Relaxed structures: GeO2

In GeO2, a fraction x of the Ge atoms was replaced by Ti. Every composition used one cell of 12 atoms with 4 of these sites, and the atoms and the lattice relaxed.

TiGe3O8 (P2), relaxed in PBEsol (VASP):
{"group": "P2", "cell": {"a": 4.403, "b": 5.369, "c": 4.816, "beta": 91.01}, "sites": [["Ge", "1a", 0, 0.8427, 0], ["Ge", "1b", 0, 0.165, 0.5], ["Ge", "1c", 0.5, 0.3367, 0], ["O", "2e", 0.2194, 0.8879, 0.6748], ["O", "2e", 0.2372, 0.1099, 0.1746], ["O", "2e", 0.2675, 0.3835, 0.672], ["O", "2e", 0.268, 0.6099, 0.1644], ["Ti", "1d", 0.5, 0.6732, 0.5]]}
